Computed properties of In2GaTeSe2 (Cm)

The starting structure is that of InSe (R3m), with 1/3 of the Se replaced by Te and 1/3 of the In replaced by Ga in one ordered arrangement.

Method
HSE06+D3: hybrid DFT (VASP), gave the structure
G0W0@r2SCAN: many-body GW (VASP), at the HSE06+D3 geometry
r2SCAN+D3(BJ): meta-GGA DFT (our DFT code), relaxed for itself

Computing times, on virtual CPUs of a shared AMD EPYC server
Method | k-points | One run
HSE06+D3 (VASP) | 3×2×3 | not given
r2SCAN+D3(BJ) (our DFT code) | 6×3×6 | 2.9 min on 2 CPUs
r2SCAN+D3(BJ)+SOC (our DFT code) | 6×3×6 | 3.8 min on 4 CPUs
HISS (our DFT code) | 3×2×3 | 90 s on 2 CPUs
G0W0@r2SCAN (VASP) | 5×2×5 | not given
One run is the wall time to compute the 12-atom cell from scratch, at fixed geometry with those k-points, plus any analysis of its bands, orbitals and charges, which differs between methods. Semilocal runs correct the energies, forces and stresses of HSE06+D3 (VASP) for a coarse k-mesh, and a single run's time leaves them out.

The G0W0@r2SCAN gap is rough, as its basis and k-mesh aren't fully converged. Spin-orbit coupling is left out of the properties listed below, though the crystal holds Te. HSE06+D3 (VASP): In tests on layered crystals, this functional mostly had a layer's own lattice within 1%, but put the layers 2 to 3% too far apart. The HSE06+D3 k-mesh is coarse, which can put its gap about 0.1 eV off.

Properties
Band gap (eV): HSE06+D3 gives 1.24, G0W0@r2SCAN gives 1.47, r2SCAN+D3(BJ) gives 0.78
Formation energy (eV/atom): r2SCAN+D3(BJ) gives −0.571
Volume per atom (Å³): HSE06+D3 gives 30.76, r2SCAN+D3(BJ) gives 29.92
Harmonic-mean electron mass (m_e): r2SCAN+D3(BJ) gives 0.124

In HSE06+D3 the gap is direct; the valence edge is mainly Se p and Te p. Local-orbital LDA in the program CP2K disagrees on the band gap, giving 0.30 eV. The machine-learned potential PET-OMat-S+D3(BJ) disagrees on the formation energy, giving −0.420 eV/atom.

Stability
At 0 K, the machine-learned potential PET-OMat-S+D3(BJ) finds no imaginary vibration in a supercell of 24 atoms.

Structure
The crystal is monoclinic (Cm). Its primitive cell in extended XYZ format, in Å:
12
Lattice="0 4.0387 0 -2.3443 0 8.7071 10.502 -2.0194 -0.0138" pbc="T T T"
Ga 4.681 0 5.865
Ga 1.102 2.019 5.909
Se 5.838 2.019 1
Se 2.373 0 1.156
Se 0.093 0 4.802
Se 9.301 0 1.188
In 8.201 2.019 5.924
In 0.003 0 0.002
In 4.697 0 8.491
In 1.118 2.019 8.54
Te 3.442 2.019 4.659
Te 6.93 0 4.458